Relaxed structures: SrNi4In2

In SrNi4In2, one In atom in 8 was replaced by Al, Sn or Pb. All runs used one cell of 28 atoms, in which the atoms and the lattice relaxed.

Al substituting for In in SrNi4In2 (I4/mcm), 1 in 8, relaxed in r2SCAN:
{"group": "Amm2", "cell": {"a": 7.723, "b": 11.079, "c": 11.012}, "sites": [["Al", "2b", 0.5, 0, 0.6402], ["In", "2a", 0, 0, 0.1795], ["In", "2a", 0, 0, 0.8203], ["In", "2b", 0.5, 0, 0.3542], ["In", "4d", 0, 0.1777, 0.5039], ["In", "4e", 0.5, 0.1451, 0.9959], ["Ni", "4c", 0.1616, 0, 0.389], ["Ni", "4c", 0.1746, 0, 0.6196], ["Ni", "4c", 0.3374, 0, 0.1499], ["Ni", "4c", 0.3392, 0, 0.8346], ["Ni", "8f", 0.1629, 0.1134, 0.9985], ["Ni", "8f", 0.3412, 0.1475, 0.5054], ["Sr", "8f", 0.2591, 0.2483, 0.2511]]}

Al substituting for In in SrNi4In2 (I4/mcm), 1 in 8, relaxed in PBEsol:
{"group": "Amm2", "cell": {"a": 7.708, "b": 10.983, "c": 10.905}, "sites": [["Al", "2b", 0.5, 0, 0.6384], ["In", "2a", 0, 0, 0.1792], ["In", "2a", 0, 0, 0.82], ["In", "2b", 0.5, 0, 0.3566], ["In", "4d", 0, 0.1777, 0.5039], ["In", "4e", 0.5, 0.1432, 0.996], ["Ni", "4c", 0.1633, 0, 0.388], ["Ni", "4c", 0.1756, 0, 0.6193], ["Ni", "4c", 0.3358, 0, 0.153], ["Ni", "4c", 0.3381, 0, 0.8328], ["Ni", "8f", 0.1642, 0.1142, 0.9984], ["Ni", "8f", 0.3397, 0.151, 0.5053], ["Sr", "8f", 0.2592, 0.2483, 0.2513]]}

Sn substituting for In in SrNi4In2 (I4/mcm), 1 in 8, relaxed in r2SCAN:
{"group": "Amm2", "cell": {"a": 7.827, "b": 11.129, "c": 11.117}, "sites": [["In", "2a", 0, 0, 0.1734], ["In", "2a", 0, 0, 0.8272], ["In", "2b", 0.5, 0, 0.3283], ["In", "4d", 0, 0.1733, 0.5009], ["In", "4e", 0.5, 0.1716, 0.9988], ["Ni", "4c", 0.156, 0, 0.3803], ["Ni", "4c", 0.1565, 0, 0.6226], ["Ni", "4c", 0.3434, 0, 0.8743], ["Ni", "4c", 0.3448, 0, 0.1211], ["Ni", "8f", 0.1567, 0.1202, 0.9997], ["Ni", "8f", 0.3436, 0.1222, 0.5015], ["Sn", "2b", 0.5, 0, 0.6703], ["Sr", "8f", 0.2506, 0.2492, 0.2499]]}

Sn substituting for In in SrNi4In2 (I4/mcm), 1 in 8, relaxed in PBEsol:
{"group": "Amm2", "cell": {"a": 7.799, "b": 11.023, "c": 11.001}, "sites": [["In", "2a", 0, 0, 0.1722], ["In", "2a", 0, 0, 0.8284], ["In", "2b", 0.5, 0, 0.3321], ["In", "4d", 0, 0.1719, 0.5009], ["In", "4e", 0.5, 0.1677, 0.9988], ["Ni", "4c", 0.1587, 0, 0.3782], ["Ni", "4c", 0.1591, 0, 0.6244], ["Ni", "4c", 0.341, 0, 0.8695], ["Ni", "4c", 0.3419, 0, 0.1264], ["Ni", "8f", 0.159, 0.1223, 0.9997], ["Ni", "8f", 0.3413, 0.1275, 0.5015], ["Sn", "2b", 0.5, 0, 0.6665], ["Sr", "8f", 0.2509, 0.2492, 0.25]]}

Pb substituting for In in SrNi4In2 (I4/mcm), 1 in 8, relaxed in r2SCAN:
{"group": "Amm2", "cell": {"a": 7.849, "b": 11.148, "c": 11.169}, "sites": [["In", "2a", 0, 0, 0.1732], ["In", "2a", 0, 0, 0.8266], ["In", "2b", 0.5, 0, 0.3268], ["In", "4d", 0, 0.1738, 0.4994], ["In", "4e", 0.5, 0.1737, 0.0007], ["Ni", "4c", 0.1528, 0, 0.6193], ["Ni", "4c", 0.1553, 0, 0.3788], ["Ni", "4c", 0.3439, 0, 0.8822], ["Ni", "4c", 0.3447, 0, 0.1201], ["Ni", "8f", 0.1555, 0.1203, 0.0004], ["Ni", "8f", 0.3424, 0.1216, 0.4989], ["Pb", "2b", 0.5, 0, 0.6744], ["Sr", "8f", 0.2491, 0.2494, 0.2502]]}

Pb substituting for In in SrNi4In2 (I4/mcm), 1 in 8, relaxed in PBEsol:
{"group": "Amm2", "cell": {"a": 7.822, "b": 11.054, "c": 11.036}, "sites": [["In", "2a", 0, 0, 0.1707], ["In", "2a", 0, 0, 0.8291], ["In", "2b", 0.5, 0, 0.3291], ["In", "4d", 0, 0.1712, 0.4992], ["In", "4e", 0.5, 0.1713, 0.0008], ["Ni", "4c", 0.1553, 0, 0.6225], ["Ni", "4c", 0.1581, 0, 0.3757], ["Ni", "4c", 0.3414, 0, 0.8793], ["Ni", "4c", 0.342, 0, 0.1232], ["Ni", "8f", 0.1577, 0.1242, 0.0004], ["Ni", "8f", 0.3403, 0.1254, 0.4989], ["Pb", "2b", 0.5, 0, 0.6719], ["Sr", "8f", 0.2489, 0.2495, 0.2501]]}
